Relaxed structures: ZnSnSSe

Biaxial strain was applied to ZnSnSSe in the (0001) plane. Positive strain is tensile. Indices refer to the conventional cell of the ordered crystal (P63mc). The atoms and the rest of the lattice relaxed, so that the only stress is the imposed one.

ZnSnSSe (P63mc), relaxed in r2SCAN+rVV10 (VASP):
{"group": "P6_3mc", "cell": {"a": 3.926, "c": 15.668}, "sites": [["S", "2b", "1/3", "2/3", 0.9123], ["Se", "2b", "1/3", "2/3", 0.6086], ["Sn", "2b", "1/3", "2/3", 0.3287], ["Zn", "2b", "1/3", "2/3", 0.1504]]}

ZnSnSSe (P63mc), relaxed in rev-vdW-DF2 (VASP):
{"group": "P6_3mc", "cell": {"a": 3.964, "c": 15.703}, "sites": [["S", "2b", "1/3", "2/3", 0.9135], ["Se", "2b", "1/3", "2/3", 0.6072], ["Sn", "2b", "1/3", "2/3", 0.3295], ["Zn", "2b", "1/3", "2/3", 0.1498]]}

ZnSnSSe (P63mc), -1% biaxial strain in the (0001) plane, relaxed in r2SCAN+rVV10 (VASP):
{"group": "P6_3mc", "cell": {"a": 3.886, "c": 15.8}, "sites": [["S", "2b", "1/3", "2/3", 0.9123], ["Se", "2b", "1/3", "2/3", 0.6077], ["Sn", "2b", "1/3", "2/3", 0.3281], ["Zn", "2b", "1/3", "2/3", 0.152]]}

ZnSnSSe (P63mc), -1% biaxial strain in the (0001) plane, relaxed in rev-vdW-DF2 (VASP):
{"group": "P6_3mc", "cell": {"a": 3.924, "c": 15.815}, "sites": [["S", "2b", "1/3", "2/3", 0.9138], ["Se", "2b", "1/3", "2/3", 0.606], ["Sn", "2b", "1/3", "2/3", 0.329], ["Zn", "2b", "1/3", "2/3", 0.1511]]}

ZnSnSSe (P63mc), -0.5% biaxial strain in the (0001) plane, relaxed in r2SCAN+rVV10 (VASP):
{"group": "P6_3mc", "cell": {"a": 3.906, "c": 15.742}, "sites": [["S", "2b", "1/3", "2/3", 0.9121], ["Se", "2b", "1/3", "2/3", 0.6082], ["Sn", "2b", "1/3", "2/3", 0.3283], ["Zn", "2b", "1/3", "2/3", 0.1514]]}

ZnSnSSe (P63mc), -0.5% biaxial strain in the (0001) plane, relaxed in rev-vdW-DF2 (VASP):
{"group": "P6_3mc", "cell": {"a": 3.944, "c": 15.759}, "sites": [["S", "2b", "1/3", "2/3", 0.9137], ["Se", "2b", "1/3", "2/3", 0.6066], ["Sn", "2b", "1/3", "2/3", 0.3292], ["Zn", "2b", "1/3", "2/3", 0.1505]]}

ZnSnSSe (P63mc), +0.5% biaxial strain in the (0001) plane, relaxed in r2SCAN+rVV10 (VASP):
{"group": "P6_3mc", "cell": {"a": 3.945, "c": 15.617}, "sites": [["S", "2b", "1/3", "2/3", 0.9119], ["Se", "2b", "1/3", "2/3", 0.6092], ["Sn", "2b", "1/3", "2/3", 0.3288], ["Zn", "2b", "1/3", "2/3", 0.15]]}

ZnSnSSe (P63mc), +0.5% biaxial strain in the (0001) plane, relaxed in rev-vdW-DF2 (VASP):
{"group": "P6_3mc", "cell": {"a": 3.984, "c": 15.646}, "sites": [["S", "2b", "1/3", "2/3", 0.9134], ["Se", "2b", "1/3", "2/3", 0.6077], ["Sn", "2b", "1/3", "2/3", 0.3297], ["Zn", "2b", "1/3", "2/3", 0.1492]]}

ZnSnSSe (P63mc), +1% biaxial strain in the (0001) plane, relaxed in r2SCAN+rVV10 (VASP):
{"group": "P6_3mc", "cell": {"a": 3.965, "c": 15.565}, "sites": [["S", "2b", "1/3", "2/3", 0.9117], ["Se", "2b", "1/3", "2/3", 0.6098], ["Sn", "2b", "1/3", "2/3", 0.329], ["Zn", "2b", "1/3", "2/3", 0.1495]]}

ZnSnSSe (P63mc), +1% biaxial strain in the (0001) plane, relaxed in rev-vdW-DF2 (VASP):
{"group": "P6_3mc", "cell": {"a": 4.004, "c": 15.586}, "sites": [["S", "2b", "1/3", "2/3", 0.9132], ["Se", "2b", "1/3", "2/3", 0.6082], ["Sn", "2b", "1/3", "2/3", 0.33], ["Zn", "2b", "1/3", "2/3", 0.1485]]}

ZnSnSSe (P63mc), +1% biaxial strain in the (0001) plane, other dimensions held, relaxed in r2SCAN+rVV10 (VASP):
{"group": "P6_3mc", "cell": {"a": 3.965, "c": 15.667}, "sites": [["S", "2b", "1/3", "2/3", 0.9111], ["Se", "2b", "1/3", "2/3", 0.6104], ["Sn", "2b", "1/3", "2/3", 0.3288], ["Zn", "2b", "1/3", "2/3", 0.1497]]}

ZnSnSSe (P63mc), +1% biaxial strain in the (0001) plane, other dimensions held, relaxed in rev-vdW-DF2 (VASP):
{"group": "P6_3mc", "cell": {"a": 4.004, "c": 15.705}, "sites": [["S", "2b", "1/3", "2/3", 0.9126], ["Se", "2b", "1/3", "2/3", 0.6088], ["Sn", "2b", "1/3", "2/3", 0.3298], ["Zn", "2b", "1/3", "2/3", 0.1489]]}
